Relaxed structures: Mg4Au5Al

Films of Mg4Au5Al were cut with (110) or (101) faces. Each has the bulk's composition, and bare surfaces. Indices refer to the conventional cell of the ordered crystal (P4/mmm). On the cubic axes of the simpler crystal in which Mg and Al aren't told apart, (110) is of the type {110} and (101) is of the type {510}. The in-plane lattice was held at the bulk's, and all atoms relaxed.

The (110) surface of Mg4Au5Al (P4/mmm), 9.2 Å film, relaxed in r2SCAN:
40
Lattice="16.2633 0 0 0 4.598 0 0 0 19.8721" pbc="T T F"
Mg 4.978 2.299 6.425
Mg 11.285 2.299 6.425
Au 6.631 0 6.464
Au 9.632 0 6.464
Mg 1.652 2.299 6.463
Al 8.132 2.299 6.49
Mg 14.612 2.299 6.463
Au 0 0 6.604
Au 3.308 0 6.581
Au 12.955 0 6.581
Mg 4.96 0 8.743
Al 8.132 0 8.658
Mg 11.303 0 8.743
Mg 1.664 0 8.797
Mg 14.599 0 8.797
Au 0 2.299 8.79
Au 3.343 2.299 8.791
Au 12.92 2.299 8.791
Au 6.661 2.299 8.882
Au 9.602 2.299 8.882
Au 6.661 0 10.99
Au 9.602 0 10.99
Au 0 0 11.082
Au 3.343 0 11.081
Au 12.92 0 11.081
Mg 1.664 2.299 11.075
Mg 4.96 2.299 11.129
Mg 11.303 2.299 11.129
Mg 14.599 2.299 11.075
Al 8.132 2.299 11.214
Au 0 2.299 13.268
Au 3.308 2.299 13.291
Au 12.955 2.299 13.291
Mg 1.652 0 13.41
Mg 4.978 0 13.447
Al 8.132 0 13.382
Mg 11.285 0 13.447
Mg 14.612 0 13.41
Au 6.631 2.299 13.408
Au 9.632 2.299 13.408

The (110) surface of Mg4Au5Al (P4/mmm), 9.2 Å film, relaxed in PBEsol:
40
Lattice="16.2015 0 0 0 4.5817 0 0 0 19.8721" pbc="T T F"
Mg 1.637 2.291 6.429
Mg 4.937 2.291 6.423
Mg 11.264 2.291 6.423
Mg 14.565 2.291 6.429
Al 8.101 2.291 6.469
Au 0 0 6.611
Au 3.281 0 6.611
Au 6.617 0 6.551
Au 9.585 0 6.551
Au 12.92 0 6.611
Mg 1.64 0 8.814
Mg 4.918 0 8.782
Al 8.101 0 8.756
Mg 11.284 0 8.782
Mg 14.562 0 8.814
Au 0 2.291 8.756
Au 3.298 2.291 8.769
Au 6.624 2.291 8.823
Au 9.578 2.291 8.823
Au 12.903 2.291 8.769
Au 6.624 0 11.049
Au 9.578 0 11.049
Au 0 0 11.116
Au 3.298 0 11.103
Au 12.903 0 11.103
Mg 1.64 2.291 11.058
Mg 4.918 2.291 11.09
Al 8.101 2.291 11.116
Mg 11.284 2.291 11.09
Mg 14.562 2.291 11.058
Au 0 2.291 13.262
Au 3.281 2.291 13.261
Au 6.617 2.291 13.321
Au 9.585 2.291 13.321
Au 12.92 2.291 13.261
Mg 1.637 0 13.443
Mg 4.937 0 13.45
Al 8.101 0 13.403
Mg 11.264 0 13.45
Mg 14.565 0 13.443

The (101) surface of Mg4Au5Al (P4/mmm), 12.7 Å film, relaxed in r2SCAN:
40
Lattice="16.5851 0 0 0 3.2513 0 0 0 25.1245" pbc="T T F"
Mg 1.377 0 6.573
Au 9.904 1.626 6.821
Mg 4.773 0 7.226
Au 12.886 1.626 7.196
Au 16.008 1.626 7.594
Al 8.201 0 7.859
Au 2.837 1.626 8.244
Mg 11.178 0 8.612
Au 6.33 1.626 8.786
Mg 14.226 0 8.96
Mg 0.827 0 9.537
Au 9.15 1.626 9.981
Mg 4.216 0 10.226
Au 12.463 1.626 10.53
Al 7.28 0 10.95
Au 15.518 1.626 10.874
Au 2.202 1.626 11.379
Mg 10.55 0 11.82
Au 5.573 1.626 12.198
Mg 13.735 0 12.403
Mg 0.3 0 12.721
Au 8.462 1.626 12.926
Mg 3.485 0 13.305
Au 11.833 1.626 13.745
Al 6.755 0 14.175
Au 15.102 1.626 14.251
Au 1.572 1.626 14.594
Mg 9.819 0 14.899
Au 4.885 1.626 15.144
Mg 13.209 0 15.588
Mg 16.394 0 16.164
Au 7.705 1.626 16.339
Mg 2.857 0 16.513
Au 11.198 1.626 16.88
Al 5.834 0 17.265
Au 14.612 1.626 17.53
Mg 9.262 0 17.899
Au 1.149 1.626 17.928
Au 4.131 1.626 18.303
Mg 12.658 0 18.551

The (101) surface of Mg4Au5Al (P4/mmm), 12.7 Å film, relaxed in PBEsol:
40
Lattice="16.5222 0 0 0 3.2397 0 0 0 25.1245" pbc="T T F"
Mg 1.358 0 6.588
Au 9.914 1.62 6.844
Mg 4.761 0 7.234
Au 12.859 1.62 7.225
Au 15.908 1.62 7.595
Al 8.181 0 7.843
Au 2.82 1.62 8.274
Mg 11.146 0 8.64
Au 6.319 1.62 8.817
Mg 14.171 0 8.995
Mg 0.81 0 9.536
Au 9.117 1.62 9.974
Mg 4.207 0 10.231
Au 12.416 1.62 10.548
Al 7.25 0 10.945
Au 15.459 1.62 10.892
Au 2.192 1.62 11.373
Mg 10.506 0 11.827
Au 5.557 1.62 12.217
Mg 13.68 0 12.409
Mg 0.302 0 12.716
Au 8.425 1.62 12.908
Mg 3.475 0 13.297
Au 11.79 1.62 13.751
Al 6.732 0 14.179
Au 15.045 1.62 14.233
Au 1.566 1.62 14.577
Mg 9.775 0 14.893
Au 4.864 1.62 15.15
Mg 13.172 0 15.589
Mg 16.333 0 16.13
Au 7.663 1.62 16.308
Mg 2.835 0 16.484
Au 11.162 1.62 16.85
Al 5.8 0 17.281
Au 14.596 1.62 17.529
Mg 9.221 0 17.89
Au 1.123 1.62 17.9
Au 4.068 1.62 18.28
Mg 12.624 0 18.536
